Relaxed structures: SrSnZr2O6

In SrSnZr2O6, every Sr atom was replaced by Ca or Ba. Each began in the structure of SrSnZr2O6, and the atoms and the lattice relaxed within its symmetry.

CaSnZr2O6 (Pmm2), held on the lattice of SrSnZr2O6, relaxed in PBE (Quantum ESPRESSO):
{"group": "Pmm2", "cell": {"a": 4.107, "b": 8.296, "c": 4.337}, "sites": [["Ca", "1b", 0, 0.5, 0.8482], ["O", "1c", 0.5, 0, 0.5403], ["O", "1d", 0.5, 0.5, 0.513], ["O", "2g", 0, 0.2437, 0.5319], ["O", "2h", 0.5, 0.2831, 0.9857], ["Sn", "1a", 0, 0, 0.8192], ["Zr", "2h", 0.5, 0.2558, 0.4319]]}
